Relaxed structures: BaIrRhO6

One point defect at a time was put into BaIrRhO6: O interstitial; F interstitial. The perfect cell has 27 atoms. Its lattice was held, and the atoms relaxed.

A neutral O interstitial in BaIrRhO6 (P312), 27-atom cell, relaxed in r2SCAN (VASP):
28
Lattice="2.6449 -4.5812 -5.5546 -5.2899 0 -5.5546 2.6449 4.5812 -5.5546" pbc="T T T"
O 2.062 -0.035 -12.971
O -1.11 -1.94 -12.721
O -1.091 1.844 -12.696
Ba -0.039 -0.041 -11.146
O -1.666 -2.757 -9.386
O -2.169 -0.037 -9.378
O -1.648 2.65 -9.374
O 3.304 -0.036 -9.268
O 0.895 -1.499 -9.159
O 0.925 1.38 -9.102
Ir -0.066 -2.996 -8.341
Rh -2.71 -1.558 -8.271
Ir -2.722 1.458 -8.281
Rh -0.056 2.881 -8.276
Rh 2.636 -1.542 -8.24
Ir 2.632 1.462 -8.208
O 1.539 -2.864 -7.263
O -3.265 -0.034 -7.198
O -1.137 -1.906 -7.125
O -1.216 1.824 -7.111
O 1.542 2.666 -7.138
O 2.348 -0.041 -7.024
Ba 0.213 -0.024 -5.693
Ba 2.618 4.52 -5.519
O -1.99 0.597 -4.267
O -1.793 -0.788 -4.168
O 0.96 -1.91 -3.801
O 1.004 1.78 -3.836

A neutral O interstitial in BaIrRhO6 (P312), 27-atom cell, relaxed in PBEsol (VASP):
28
Lattice="2.6382 -4.5695 -5.474 -5.2765 0 -5.474 2.6382 4.5695 -5.474" pbc="T T T"
O 2.044 -0.04 -12.776
O -1.099 -1.922 -12.537
O -1.082 1.826 -12.515
Ba -0.053 -0.044 -10.986
O -1.663 -2.758 -9.261
O -2.152 -0.039 -9.256
O -1.645 2.652 -9.253
O 3.293 -0.045 -9.156
O 0.874 -1.474 -9.006
O 0.917 1.37 -8.983
Ir -0.07 -2.985 -8.201
Rh -2.707 -1.55 -8.158
Ir -2.711 1.455 -8.166
Rh -0.05 2.873 -8.16
Rh 2.622 -1.546 -8.123
Ir 2.628 1.451 -8.099
O 1.527 -2.838 -7.114
O -3.27 -0.037 -7.088
O -1.148 -1.887 -7.009
O -1.196 1.795 -7.012
O 1.542 2.665 -7.032
O 2.346 -0.046 -6.913
Ba 0.219 -0.04 -5.624
Ba 2.603 4.512 -5.442
O -1.929 0.613 -4.181
O -1.784 -0.776 -4.107
O 0.96 -1.896 -3.761
O 0.983 1.758 -3.779

A neutral F interstitial in BaIrRhO6 (P312), 27-atom cell, relaxed in r2SCAN (VASP):
28
Lattice="2.6449 -4.5812 -5.5546 -5.2899 0 -5.5546 2.6449 4.5812 -5.5546" pbc="T T T"
Ba -0.001 -0.023 -16.603
O 2.019 0.071 -12.817
O -0.995 1.778 -12.773
O -1.104 -1.931 -12.695
Ba 0.043 0.07 -11.02
F 1.302 2.279 -11.049
O 1.144 -1.919 -9.488
O -2.221 0.052 -9.454
O -1.631 -2.849 -9.441
O 3.21 0.03 -9.276
O -1.59 2.751 -9.309
O 0.894 1.51 -8.927
Ir 0.009 -3.06 -8.395
Rh -2.667 -1.522 -8.365
Rh 2.64 -1.548 -8.272
Ir -2.665 1.515 -8.272
Rh -0.035 3.036 -8.178
Ir 2.634 1.487 -8.148
O -0.881 -1.564 -7.616
O 1.559 -2.83 -7.267
O -3.198 -0.034 -7.234
O 2.214 -0.067 -7.055
O -1.175 1.862 -7.089
O 1.632 2.802 -7.102
Ba -0.059 -0.107 -5.524
O -2.057 -0.063 -3.771
O 1.1 1.887 -3.848
O 0.928 -1.819 -3.726

A neutral F interstitial in BaIrRhO6 (P312), 27-atom cell, relaxed in PBEsol (VASP):
28
Lattice="2.6382 -4.5695 -5.474 -5.2765 0 -5.474 2.6382 4.5695 -5.474" pbc="T T T"
Ba -0.009 -0.018 -16.363
O 2.021 0.068 -12.609
O -0.986 1.771 -12.581
O -1.09 -1.906 -12.508
Ba 0.044 0.068 -10.866
F 1.299 2.273 -10.889
O 1.13 -1.895 -9.35
O -1.627 -2.84 -9.312
O -2.19 0.047 -9.322
O 3.205 0.023 -9.155
O -1.593 2.766 -9.174
O 0.895 1.526 -8.827
Ir 0.009 -3.053 -8.268
Rh -2.661 -1.522 -8.247
Rh 2.636 -1.545 -8.152
Ir -2.655 1.51 -8.152
Rh -0.032 3.031 -8.056
Ir 2.628 1.484 -8.036
O -0.895 -1.573 -7.476
O 1.562 -2.822 -7.148
O -3.212 -0.038 -7.13
O 2.186 -0.066 -6.953
O -1.155 1.838 -6.981
O 1.626 2.795 -6.991
Ba -0.057 -0.107 -5.437
O 1.086 1.863 -3.796
O 0.931 -1.819 -3.694
O -2.047 -0.067 -3.722
